Relaxed structures: Sn2Si5C6Ge

Hydrostatic pressure was applied to Sn2Si5C6Ge. The atoms and the lattice relaxed at each pressure.

Sn2Si5C6Ge (R3m), relaxed in PBEsol (VASP):
{"group": "R3m", "cell": {"a": 3.281, "c": 58.781}, "sites": [["C", "3a", 0, 0, 0.1487], ["C", "3a", 0, 0, 0.2844], ["C", "3a", 0, 0, 0.5761], ["C", "3a", 0, 0, 0.7121], ["C", "3a", 0, 0, 0.8573], ["C", "3a", 0, 0, 0.9929], ["Ge", "3a", 0, 0, 0.4321], ["Si", "3a", 0, 0, 0.1813], ["Si", "3a", 0, 0, 0.3164], ["Si", "3a", 0, 0, 0.4729], ["Si", "3a", 0, 0, 0.6076], ["Si", "3a", 0, 0, 0.7432], ["Sn", "3a", 0, 0, 0.0301], ["Sn", "3a", 0, 0, 0.8948]]}

Sn2Si5C6Ge (R3m), at 2.5 GPa, relaxed in r2SCAN (VASP):
{"group": "R3m", "cell": {"a": 3.278, "c": 58.389}, "sites": [["C", "3a", 0, 0, 0.1484], ["C", "3a", 0, 0, 0.2845], ["C", "3a", 0, 0, 0.5761], ["C", "3a", 0, 0, 0.7125], ["C", "3a", 0, 0, 0.8571], ["C", "3a", 0, 0, 0.9931], ["Ge", "3a", 0, 0, 0.4318], ["Si", "3a", 0, 0, 0.181], ["Si", "3a", 0, 0, 0.3166], ["Si", "3a", 0, 0, 0.4724], ["Si", "3a", 0, 0, 0.6076], ["Si", "3a", 0, 0, 0.7436], ["Sn", "3a", 0, 0, 0.0305], ["Sn", "3a", 0, 0, 0.8947]]}

Sn2Si5C6Ge (R3m), at 2.5 GPa, relaxed in PBEsol (VASP):
{"group": "R3m", "cell": {"a": 3.263, "c": 58.525}, "sites": [["C", "3a", 0, 0, 0.0071], ["C", "3a", 0, 0, 0.1427], ["C", "3a", 0, 0, 0.2878], ["C", "3a", 0, 0, 0.4239], ["C", "3a", 0, 0, 0.7156], ["C", "3a", 0, 0, 0.8513], ["Ge", "3a", 0, 0, 0.5678], ["Si", "3a", 0, 0, 0.2568], ["Si", "3a", 0, 0, 0.3924], ["Si", "3a", 0, 0, 0.5271], ["Si", "3a", 0, 0, 0.6836], ["Si", "3a", 0, 0, 0.8187], ["Sn", "3a", 0, 0, 0.1053], ["Sn", "3a", 0, 0, 0.97]]}

Sn2Si5C6Ge (R3m), at 5 GPa, relaxed in r2SCAN (VASP):
{"group": "R3m", "cell": {"a": 3.261, "c": 58.177}, "sites": [["C", "3a", 0, 0, 0.1484], ["C", "3a", 0, 0, 0.2845], ["C", "3a", 0, 0, 0.5762], ["C", "3a", 0, 0, 0.7125], ["C", "3a", 0, 0, 0.857], ["C", "3a", 0, 0, 0.9931], ["Ge", "3a", 0, 0, 0.4319], ["Si", "3a", 0, 0, 0.181], ["Si", "3a", 0, 0, 0.3166], ["Si", "3a", 0, 0, 0.4725], ["Si", "3a", 0, 0, 0.6076], ["Si", "3a", 0, 0, 0.7436], ["Sn", "3a", 0, 0, 0.0304], ["Sn", "3a", 0, 0, 0.8947]]}

Sn2Si5C6Ge (R3m), at 5 GPa, relaxed in PBEsol (VASP):
{"group": "R3m", "cell": {"a": 3.247, "c": 58.284}, "sites": [["C", "3a", 0, 0, 0.1487], ["C", "3a", 0, 0, 0.2843], ["C", "3a", 0, 0, 0.5762], ["C", "3a", 0, 0, 0.7122], ["C", "3a", 0, 0, 0.8572], ["C", "3a", 0, 0, 0.9929], ["Ge", "3a", 0, 0, 0.4323], ["Si", "3a", 0, 0, 0.1813], ["Si", "3a", 0, 0, 0.3165], ["Si", "3a", 0, 0, 0.4729], ["Si", "3a", 0, 0, 0.6076], ["Si", "3a", 0, 0, 0.7433], ["Sn", "3a", 0, 0, 0.03], ["Sn", "3a", 0, 0, 0.8947]]}

Sn2Si5C6Ge (R3m), at 7.5 GPa, relaxed in r2SCAN (VASP):
{"group": "R3m", "cell": {"a": 3.245, "c": 57.97}, "sites": [["C", "3a", 0, 0, 0.007], ["C", "3a", 0, 0, 0.143], ["C", "3a", 0, 0, 0.2875], ["C", "3a", 0, 0, 0.4238], ["C", "3a", 0, 0, 0.7155], ["C", "3a", 0, 0, 0.8516], ["Ge", "3a", 0, 0, 0.568], ["Si", "3a", 0, 0, 0.2564], ["Si", "3a", 0, 0, 0.3924], ["Si", "3a", 0, 0, 0.5275], ["Si", "3a", 0, 0, 0.6834], ["Si", "3a", 0, 0, 0.819], ["Sn", "3a", 0, 0, 0.1054], ["Sn", "3a", 0, 0, 0.9696]]}

Sn2Si5C6Ge (R3m), at 7.5 GPa, relaxed in PBEsol (VASP):
{"group": "R3m", "cell": {"a": 3.231, "c": 58.059}, "sites": [["C", "3a", 0, 0, 0.0071], ["C", "3a", 0, 0, 0.1428], ["C", "3a", 0, 0, 0.2878], ["C", "3a", 0, 0, 0.4238], ["C", "3a", 0, 0, 0.7157], ["C", "3a", 0, 0, 0.8514], ["Ge", "3a", 0, 0, 0.5676], ["Si", "3a", 0, 0, 0.2567], ["Si", "3a", 0, 0, 0.3923], ["Si", "3a", 0, 0, 0.5271], ["Si", "3a", 0, 0, 0.6835], ["Si", "3a", 0, 0, 0.8187], ["Sn", "3a", 0, 0, 0.1054], ["Sn", "3a", 0, 0, 0.97]]}
